Computed properties of Ca4Zn3CdSi4 (Imm2)

Ca4Zn3CdSi4 was modelled from CaZnSi (P63/mmc) by replacing 25% of the Zn by Cd in an ordered pattern.

Structure relaxed by r2SCAN in our DFT code. Also run on that structure: optB88-vdW (VASP). Relaxed separately: PBEsol (our DFT code) and the machine-learned potential PET-MAD-S 1.6.

Computing times, on virtual CPUs of a shared AMD EPYC server
Method | k-points | One run
r2SCAN (our DFT code) | 7×7×7 | 3.1 min on 1 CPU
r2SCAN (VASP) | 7×7×7 | not given
PBEsol (our DFT code) | 7×7×7 | 1.9 min on 1 CPU
optB88-vdW (VASP) | 7×7×7 | not given
PET-MAD-S 1.6 | n/a | under 1 s on 1 CPU
One run is the wall time to compute the 12-atom cell from scratch, at fixed geometry with those k-points, plus any analysis of its bands, orbitals and charges, which differs between methods.

The density of states is a broadened average over interpolated bands, and can be 20% or more from the value at the Fermi level itself.

The crystal is orthorhombic, Imm2 (No. 44), with a = 4.258 Å, b = 16.529 Å, c = 7.402 Å. Its sites are Si 4d (0, 0.2524, 0.666), 2a (0, 0, 0.349), 2b (0, 1/2, 0.322); Ca 4d (0, 0.3741, 0.004), 4d (0, 0.1266, 0.995); Cd 2b (1/2, 0, 0.166); Zn 2a (0, 0, 0.669), 4d (0, 0.2485, 0.333).

Property | Method and value
Formation energy (eV/atom) | r2SCAN gives −0.485, PBEsol gives −0.441, PET-MAD-S 1.6 gives −0.494
Volume per atom (Å³) | r2SCAN gives 21.71, PBEsol gives 20.95, PET-MAD-S 1.6 gives 21.82
Bulk modulus (GPa) | PBEsol gives 56, PET-MAD-S 1.6 gives 56
Density of states within 0.4 eV of E_F (states/eV per atom) | r2SCAN gives 0.23, PBEsol gives 0.26, optB88-vdW gives 0.27
Shear modulus (GPa) | PBEsol gives 42, PET-MAD-S 1.6 gives 43
Debye temperature from elasticity (K) | PBEsol gives 392, PET-MAD-S 1.6 gives 401

It has no band gap in r2SCAN.

At 0 K, r2SCAN finds no imaginary vibration at the zone centre.